Relaxed structures: MoSSe

The amount of Cl in strained MoSSe was varied, by putting it in place of one S atom in cells of 48, 27 and 12 atoms. In each cell the atoms and the lattice normal to the strained plane relaxed.

MoSSe (R3m), under -3% of biaxial strain in the (0001) plane (on the ordered crystal's own axes), relaxed in PBE+D3(BJ):
{"group": "R3m", "cell": {"a": 3.12, "c": 18.727}, "sites": [["Mo", "3a", 0, 0, 0.9965], ["S", "3a", 0, 0, 0.2465], ["Se", "3a", 0, 0, 0.4231]]}

Cl substituting for S in MoSSe (R3m), under -3% of biaxial strain in the (0001) plane (on the ordered crystal's own axes), 6.25% Cl, relaxed in PBE+D3(BJ):
{"group": "R3m", "cell": {"a": 12.48, "c": 18.805}, "sites": [["Cl", "3a", 0, 0, 0.7426], ["Mo", "3a", 0, 0, 0.4961], ["Mo", "9b", 0.0013, 0.5006, 0.4966], ["Mo", "9b", 0.0834, 0.1668, 0.1634], ["Mo", "9b", 0.1692, 0.0846, 0.8301], ["Mo", "18c", 0.0833, 0.4166, 0.1631], ["S", "9b", 0.0002, 0.5001, 0.7468], ["S", "9b", 0.0833, 0.1666, 0.4131], ["S", "9b", 0.1669, 0.0834, 0.0804], ["S", "18c", 0.0827, 0.4159, 0.4133], ["Se", "3a", 0, 0, 0.922], ["Se", "9b", 0.0832, 0.1665, 0.5895], ["Se", "9b", 0.1668, 0.0834, 0.2564], ["Se", "9b", 0.1669, 0.3337, 0.2564], ["Se", "18c", 0.0838, 0.4164, 0.5899]]}

Cl substituting for S in MoSSe (R3m), under -3% of biaxial strain in the (0001) plane (on the ordered crystal's own axes), 11.1% Cl, relaxed in PBE+D3(BJ):
27
Lattice="1.5644 4.5007 6.2646 -3.1155 -3.6052 6.2646 9.3598 0 0.0066" pbc="T T T"
Mo 3.136 0.011 0.064
Mo 6.239 -0.001 0.073
Mo 9.342 0.01 0.068
S 4.686 -0.899 1.633
S 7.792 -0.899 1.637
Cl 1.559 -0.9 1.708
Se 0.011 -1.812 4.576
Se 3.128 -1.806 4.578
Se 6.24 -1.809 4.574
Se 1.575 0.896 4.576
Se 4.678 0.895 4.572
Se 7.805 0.898 4.584
Mo -1.555 -0.916 6.328
Mo 1.562 -0.902 6.34
Mo 4.685 -0.902 6.337
Mo 0.016 1.805 6.328
Mo 3.123 1.78 6.329
Mo 6.232 1.806 6.331
S 0.007 -1.799 7.901
S 3.125 -1.804 7.9
S 6.239 -1.798 7.902
S 1.561 0.894 7.901
S 4.686 0.892 7.898
S 7.803 0.899 7.89
Se 3.128 0.002 10.836
Se 6.251 0.001 10.838
Se 0.011 -0.006 10.854

Cl substituting for S in MoSSe (R3m), under -3% of biaxial strain in the (0001) plane (on the ordered crystal's own axes), 25% Cl, relaxed in PBE+D3(BJ):
{"group": "R3m", "cell": {"a": 6.24, "c": 18.959}, "sites": [["Cl", "3a", 0, 0, 0.7422], ["Mo", "3a", 0, 0, 0.4967], ["Mo", "9b", 0.1675, 0.335, 0.8302], ["S", "9b", 0.1667, 0.3334, 0.0806], ["Se", "3a", 0, 0, 0.923], ["Se", "9b", 0.0024, 0.5012, 0.9232]]}
